Al6Se7 (P21/m)

This crystal was derived from In6Se7 (P21) by replacing In by Al.

PBE: plane-wave DFT (VASP), gave the structure
PET-OMAD-S: machine-learned potential, relaxed for itself

Computing times, on virtual CPUs of a shared server
Method | k-points | One run
PBE (VASP) | 2×5×1 | 5 min on 1 CPU
PET-OMAD-S | n/a | under 1 s on 1 CPU
One run is the wall time to compute the 26-atom cell from scratch, at fixed geometry with those k-points, plus any analysis of its bands, orbitals and charges, which differs between methods.

Formation energy (eV/atom): PBE gives −0.630, PET-OMAD-S gives −0.652
Volume per atom (Å³): PBE gives 21.70, PET-OMAD-S gives 20.52
Bulk modulus (GPa): PET-OMAD-S gives 48

It has no band gap in PBE.

At 0 K, PET-OMAD-S finds no imaginary vibration in a supercell of 52 atoms.

The crystal is monoclinic, P21/m (No. 11), with a = 8.874 Å, b = 3.830 Å, c = 16.874 Å, β = 100.3°. Its sites are Se 2e (0.768, 1/4, 0.2706), 2e (0.249, 1/4, 0.1798), 2e (0.471, 1/4, 0.4090), 2e (0.557, 3/4, 0.0911), 2e (0.124, 3/4, 0.3460), 2e (0.832, 1/4, 0.0031), 2e (0.168, 1/4, 0.5318); Al 2e (0.469, 3/4, 0.2743), 2e (0.670, 1/4, 0.5331), 2e (0.016, 3/4, 0.6035), 2e (0.354, 1/4, 0.0477), 2e (0.073, 3/4, 0.1265), 2e (0.181, 1/4, 0.8159).